Computed properties of In2Ge2S7 (C2/m)

In2Ge2S7 was derived from In2Ge2O7 (C2/m) by replacing O by S.

Method
We optimised the atoms and lattice with plane-wave PBEsol in VASP, keeping the symmetry. We then ran the hybrid HSE06 (VASP) and HLE17 (VASP) on the result.

Computing times, on virtual CPUs of a shared Intel Xeon server
Method | k-points | One run
PBEsol (VASP) | 5×5×5 | 5.6 min on 2 CPUs
HLE17 (VASP) | 5×5×5 | 11 min on 2 CPUs
HSE06 (VASP) | 3×3×3 | 13 min on 16 CPUs
One run is the wall time to compute the 11-atom cell from scratch, at fixed geometry with those k-points, plus any analysis of its bands, orbitals and charges, which differs between methods.

A machine-learned potential finds that this structure, once disturbed, distorts and gains at least 110 meV per atom. Relaxed with PBEsol (GPAW) in place of PBEsol (VASP), this cell has proportions that differ by 3%, so its geometry is uncertain. The formation energy's elemental references include the S8 molecule. HLE17 is the meta-GGA TPSS with its exchange raised by a quarter and its correlation halved, for band gaps.

Properties
Band gap (eV): PBEsol gives 0.00, HSE06 gives 0.78, HLE17 gives 0.13
Formation energy (eV/atom): PBEsol gives −0.244
Volume per atom (Å³): PBEsol gives 23.82

It has no band gap in PBEsol. Local-orbital LDA in the program SIESTA has no result, as it relaxes the crystal to another structure.

Structure
data_In2Ge2S7
_symmetry_space_group_name_H-M 'C2/m'
_symmetry_Int_Tables_number 12
_cell_length_a 8.572
_cell_length_b 10.492
_cell_length_c 6.082
_cell_angle_alpha 90
_cell_angle_beta 106.67
_cell_angle_gamma 90
loop_
_atom_site_label
_atom_site_fract_x
_atom_site_fract_y
_atom_site_fract_z
S1 0 0 0.5
S2 0.5708 0 0.2687
S3 0.2498 0.1818 0.2241
Ge1 0.2273 0 0.4023
In1 0 0.3012 0

In has 6 S at 2.52 to 2.86 Å; Ge has 4 S at 2.19 to 2.24 Å.